Relaxed structures: Re36SeN11

A second Se atom was put on N sites at different distances from the first, in Se-doped Re3N. All runs used one cell of 48 atoms, in which the atoms and the lattice relaxed.

Re36SeN11 (R32), relaxed in PBEsol:
{"group": "R32", "cell": {"a": 9.78, "c": 21.467}, "sites": [["N", "6c", 0, 0, 0.1677], ["N", "9e", 0, 0.4985, 0.5], ["N", "18f", 0.0063, 0.5041, 0.8336], ["Re", "3a", 0, 0, 0], ["Re", "6c", 0, 0, 0.3335], ["Re", "9d", 0, 0.4975, 0], ["Re", "18f", 0.0004, 0.3328, 0.5656], ["Re", "18f", 0.0009, 0.8182, 0.57], ["Re", "18f", 0.0011, 0.8356, 0.8988], ["Re", "18f", 0.0019, 0.8352, 0.767], ["Re", "18f", 0.0029, 0.5002, 0.6658], ["Se", "3b", 0, 0, 0.5]]}

Re18SeN5 (P1), close pair, relaxed in PBEsol:
48
Lattice="5.6888 0.0159 7.2156 -2.8315 4.9042 7.2162 -2.8583 -4.9188 7.2156" pbc="T T T"
Se -0.003 0.021 3.619
Re -1.568 0.867 5.137
Re 1.574 0.904 5.115
Re -0.134 -1.721 5.217
Re 0.02 0.014 7.215
Re 2.842 0.012 7.234
Re -1.394 2.463 7.217
Re -1.482 -2.461 7.251
Re -2.973 3.197 9.215
Re -1.288 -4.033 9.317
Re -1.45 0.661 9.295
Re 4.135 0.903 9.317
Re 0.154 3.364 9.317
Re -2.867 -1.665 9.418
Re 0.01 -1.641 9.381
Re 2.824 -1.621 9.396
Re 1.405 0.837 9.396
N 0.093 -4.849 10.823
N 4.18 -2.489 10.823
N -1.393 -2.426 10.818
N 1.427 -2.439 10.805
N -2.873 -0.067 10.834
N 0.005 -0.041 10.793
N 2.778 0.014 10.813
Se -1.399 2.44 10.814
N 1.475 2.475 10.829
N 4.24 2.493 10.854
Re 0.014 -1.633 12.23
Re 2.819 -1.625 12.236
Re 1.397 0.818 12.229
Re 1.441 -4.063 12.252
Re -2.848 -1.668 12.251
Re -1.425 0.664 12.331
Re -4.266 0.791 12.252
Re 2.857 3.298 12.266
Re 0.136 3.371 12.331
Re 2.833 -4.88 14.42
Re -1.401 -2.442 14.432
Re 1.409 -2.43 14.42
Re -2.843 -0.011 14.414
Re 0.014 -0.015 14.443
Re 2.789 -0.023 14.432
Re -1.395 2.444 14.443
Re 1.401 2.416 14.396
Re 0.007 -1.621 16.633
Re -1.383 0.829 16.611
Re 1.417 0.804 16.627
N 0.016 0.006 18.058

Re18SeN5 (P2), middle pair, relaxed in PBEsol:
{"group": "P2", "cell": {"a": 7.746, "b": 4.919, "c": 8.538, "beta": 111.56}, "sites": [["N", "1d", 0.5, 0.4976, 0.5], ["N", "2e", 0.4978, 0.9985, 0.3389], ["N", "2e", 0.498, 0.5008, 0.1732], ["Re", "1a", 0, 0.4947, 0], ["Re", "1b", 0, 0.0043, 0.5], ["Re", "2e", 0.0038, 0.0021, 0.8317], ["Re", "2e", 0.0047, 0.4977, 0.338], ["Re", "2e", 0.2891, 0.8225, 0.1134], ["Re", "2e", 0.2906, 0.3666, 0.9288], ["Re", "2e", 0.2913, 0.8197, 0.7463], ["Re", "2e", 0.3013, 0.3305, 0.2685], ["Re", "2e", 0.3022, 0.8323, 0.4344], ["Re", "2e", 0.305, 0.3304, 0.6012], ["Se", "1c", 0.5, 0.0009, 0]]}

Re18SeN5 (R3), far pair, relaxed in PBEsol:
{"group": "R3", "cell": {"a": 9.845, "c": 21.635}, "sites": [["N", "3a", 0, 0, 0.1667], ["N", "9b", 0, 0.5023, 0.1666], ["N", "9b", 0.0064, 0.5025, 0.8334], ["N", "9b", 0.1692, 0.3398, 0.8333], ["Re", "3a", 0, 0, 0.0001], ["Re", "3a", 0, 0, 0.3333], ["Re", "3a", 0, 0, 0.6667], ["Re", "9b", 0, 0.4968, 0.6667], ["Re", "9b", 0.0003, 0.3343, 0.1016], ["Re", "9b", 0.0008, 0.8363, 0.1008], ["Re", "9b", 0.001, 0.3336, 0.5651], ["Re", "9b", 0.0018, 0.8204, 0.7625], ["Re", "9b", 0.0028, 0.8221, 0.903], ["Re", "9b", 0.0033, 0.4975, 0.9993], ["Re", "9b", 0.1537, 0.6685, 0.2375], ["Re", "9b", 0.1555, 0.6695, 0.0971], ["Re", "9b", 0.1642, 0.3366, 0.6674], ["Re", "9b", 0.1645, 0.1637, 0.2326], ["Se", "3a", 0, 0, 0.5011], ["Se", "3a", 0, 0, 0.8323]]}
